Relaxed structures: Zr3InN2

In Zr3InN2, one N atom in 12 was replaced by C, O or P. All runs used one cell of 36 atoms, in which the atoms and the lattice relaxed.

Zr3InN2 (P63/mmc), relaxed in HSE06:
{"group": "P6_3/mmc", "cell": {"a": 3.246, "c": 20.277}, "sites": [["In", "2b", 0, 0, 0.25], ["N", "4f", "1/3", "2/3", 0.5641], ["Zr", "2a", 0, 0, 0], ["Zr", "4f", "1/3", "2/3", 0.1274]]}

C substituting for N in Zr3InN2 (P63/mmc), 1 in 12, relaxed in r2SCAN:
{"group": "P31m", "cell": {"a": 5.676, "c": 20.259}, "sites": [["C", "1a", 0, 0, 0.4326], ["In", "3c", 0, 0.3321, 0.25], ["In", "3c", 0, 0.3337, 0.7497], ["N", "1a", 0, 0, 0.0643], ["N", "2b", "1/3", "2/3", 0.0643], ["N", "2b", "1/3", "2/3", 0.4345], ["N", "3c", 0, 0.6664, 0.5666], ["N", "3c", 0, 0.6667, 0.9354], ["Zr", "1a", 0, 0, 0.6274], ["Zr", "1a", 0, 0, 0.8718], ["Zr", "2b", "1/3", "2/3", 0.6271], ["Zr", "2b", "1/3", "2/3", 0.872], ["Zr", "3c", 0, 0.3318, 0.5003], ["Zr", "3c", 0, 0.3333, 0.9998], ["Zr", "3c", 0, 0.664, 0.3733], ["Zr", "3c", 0, 0.6665, 0.1277]]}

C substituting for N in Zr3InN2 (P63/mmc), 1 in 12, relaxed in PBEsol:
{"group": "P31m", "cell": {"a": 5.637, "c": 20.059}, "sites": [["C", "1a", 0, 0, 0.4321], ["In", "3c", 0, 0.3321, 0.2498], ["In", "3c", 0, 0.3335, 0.7498], ["N", "1a", 0, 0, 0.0654], ["N", "2b", "1/3", "2/3", 0.0654], ["N", "2b", "1/3", "2/3", 0.4337], ["N", "3c", 0, 0.6666, 0.5674], ["N", "3c", 0, 0.6667, 0.9343], ["Zr", "1a", 0, 0, 0.6269], ["Zr", "1a", 0, 0, 0.8724], ["Zr", "2b", "1/3", "2/3", 0.6269], ["Zr", "2b", "1/3", "2/3", 0.8725], ["Zr", "3c", 0, 0.3331, 0.5004], ["Zr", "3c", 0, "1/3", 0.9998], ["Zr", "3c", 0, 0.6637, 0.3735], ["Zr", "3c", 0, 0.6665, 0.127]]}

C substituting for N in Zr3InN2 (P63/mmc), 1 in 12, relaxed in HSE06:
{"group": "P31m", "cell": {"a": 5.658, "c": 20.154}, "sites": [["C", "1a", 0, 0, 0.4326], ["In", "3c", 0, 0.3323, 0.25], ["In", "3c", 0, 0.3338, 0.7497], ["N", "1a", 0, 0, 0.0641], ["N", "2b", "1/3", "2/3", 0.0642], ["N", "2b", "1/3", "2/3", 0.4347], ["N", "3c", 0, 0.6662, 0.5666], ["N", "3c", 0, 0.6667, 0.9355], ["Zr", "1a", 0, 0, 0.6268], ["Zr", "1a", 0, 0, 0.8724], ["Zr", "2b", "1/3", "2/3", 0.6264], ["Zr", "2b", "1/3", "2/3", 0.8726], ["Zr", "3c", 0, 0.3318, 0.5003], ["Zr", "3c", 0, 0.3332, 0.9998], ["Zr", "3c", 0, 0.6641, 0.3739], ["Zr", "3c", 0, 0.6666, 0.127]]}

O substituting for N in Zr3InN2 (P63/mmc), 1 in 12, relaxed in r2SCAN:
{"group": "P31m", "cell": {"a": 5.631, "c": 20.449}, "sites": [["In", "3c", 0, 0.332, 0.7502], ["In", "3c", 0, 0.3334, 0.2493], ["N", "1a", 0, 0, 0.0639], ["N", "2b", "1/3", "2/3", 0.0637], ["N", "2b", "1/3", "2/3", 0.4367], ["N", "3c", 0, 0.6665, 0.9357], ["N", "3c", 0, 0.6672, 0.5638], ["O", "1a", 0, 0, 0.4388], ["Zr", "1a", 0, 0, 0.6268], ["Zr", "1a", 0, 0, 0.8721], ["Zr", "2b", "1/3", "2/3", 0.629], ["Zr", "2b", "1/3", "2/3", 0.8718], ["Zr", "3c", 0, 0.3334, 0.9998], ["Zr", "3c", 0, 0.3445, 0.5016], ["Zr", "3c", 0, 0.6617, 0.3705], ["Zr", "3c", 0, 0.6666, 0.1277]]}

O substituting for N in Zr3InN2 (P63/mmc), 1 in 12, relaxed in PBEsol:
{"group": "P31m", "cell": {"a": 5.596, "c": 20.214}, "sites": [["In", "3c", 0, 0.3323, 0.7502], ["In", "3c", 0, 0.3338, 0.2495], ["N", "1a", 0, 0, 0.0652], ["N", "2b", "1/3", "2/3", 0.0651], ["N", "2b", "1/3", "2/3", 0.4353], ["N", "3c", 0, 0.6665, 0.9346], ["N", "3c", 0, 0.6668, 0.5649], ["O", "1a", 0, 0, 0.4371], ["Zr", "1a", 0, 0, 0.6266], ["Zr", "1a", 0, 0, 0.8726], ["Zr", "2b", "1/3", "2/3", 0.6284], ["Zr", "2b", "1/3", "2/3", 0.8723], ["Zr", "3c", 0, 0.3334, 0.9999], ["Zr", "3c", 0, 0.3429, 0.5012], ["Zr", "3c", 0, 0.6628, 0.3711], ["Zr", "3c", 0, 0.6666, 0.1273]]}

O substituting for N in Zr3InN2 (P63/mmc), 1 in 12, relaxed in HSE06:
{"group": "P31m", "cell": {"a": 5.607, "c": 20.382}, "sites": [["In", "3c", 0, 0.332, 0.7503], ["In", "3c", 0, 0.3333, 0.2492], ["N", "1a", 0, 0, 0.0637], ["N", "2b", "1/3", "2/3", 0.0635], ["N", "2b", "1/3", "2/3", 0.4368], ["N", "3c", 0, 0.6665, 0.9359], ["N", "3c", 0, 0.6671, 0.5637], ["O", "1a", 0, 0, 0.439], ["Zr", "1a", 0, 0, 0.6264], ["Zr", "1a", 0, 0, 0.8726], ["Zr", "2b", "1/3", "2/3", 0.6287], ["Zr", "2b", "1/3", "2/3", 0.8723], ["Zr", "3c", 0, 0.3334, 0.9998], ["Zr", "3c", 0, 0.3446, 0.5016], ["Zr", "3c", 0, 0.6612, 0.3709], ["Zr", "3c", 0, 0.6665, 0.1271]]}

P substituting for N in Zr3InN2 (P63/mmc), 1 in 12, relaxed in r2SCAN:
{"group": "P31m", "cell": {"a": 5.711, "c": 20.402}, "sites": [["In", "3c", 0, 0.3273, 0.2456], ["In", "3c", 0, 0.332, 0.7521], ["N", "1a", 0, 0, 0.0629], ["N", "2b", "1/3", "2/3", 0.0626], ["N", "2b", "1/3", "2/3", 0.4376], ["N", "3c", 0, 0.6665, 0.935], ["N", "3c", 0, 0.6671, 0.5694], ["P", "1a", 0, 0, 0.4285], ["Zr", "1a", 0, 0, 0.6293], ["Zr", "1a", 0, 0, 0.8732], ["Zr", "2b", "1/3", "2/3", 0.6317], ["Zr", "2b", "1/3", "2/3", 0.8729], ["Zr", "3c", 0, 0.3333, 0.9989], ["Zr", "3c", 0, 0.347, 0.505], ["Zr", "3c", 0, 0.6332, 0.368], ["Zr", "3c", 0, 0.6659, 0.1247]]}

P substituting for N in Zr3InN2 (P63/mmc), 1 in 12, relaxed in PBEsol:
{"group": "P31m", "cell": {"a": 5.673, "c": 20.189}, "sites": [["In", "3c", 0, 0.327, 0.2456], ["In", "3c", 0, 0.332, 0.7522], ["N", "1a", 0, 0, 0.064], ["N", "2b", "1/3", "2/3", 0.0637], ["N", "2b", "1/3", "2/3", 0.4368], ["N", "3c", 0, 0.6665, 0.9339], ["N", "3c", 0, 0.6672, 0.5702], ["P", "1a", 0, 0, 0.4281], ["Zr", "1a", 0, 0, 0.629], ["Zr", "1a", 0, 0, 0.8738], ["Zr", "2b", "1/3", "2/3", 0.6314], ["Zr", "2b", "1/3", "2/3", 0.8736], ["Zr", "3c", 0, 0.3334, 0.9989], ["Zr", "3c", 0, 0.3475, 0.505], ["Zr", "3c", 0, 0.6323, 0.3683], ["Zr", "3c", 0, 0.6661, 0.124]]}

P substituting for N in Zr3InN2 (P63/mmc), 1 in 12, relaxed in HSE06:
{"group": "P31m", "cell": {"a": 5.688, "c": 20.329}, "sites": [["In", "3c", 0, 0.3272, 0.2456], ["In", "3c", 0, 0.3322, 0.7521], ["N", "1a", 0, 0, 0.0627], ["N", "2b", "1/3", "2/3", 0.0624], ["N", "2b", "1/3", "2/3", 0.4377], ["N", "3c", 0, 0.6665, 0.9352], ["N", "3c", 0, 0.6669, 0.5693], ["P", "1a", 0, 0, 0.4286], ["Zr", "1a", 0, 0, 0.6286], ["Zr", "1a", 0, 0, 0.8737], ["Zr", "2b", "1/3", "2/3", 0.6313], ["Zr", "2b", "1/3", "2/3", 0.8735], ["Zr", "3c", 0, 0.3334, 0.9989], ["Zr", "3c", 0, 0.3474, 0.505], ["Zr", "3c", 0, 0.6329, 0.3685], ["Zr", "3c", 0, 0.6659, 0.1241]]}
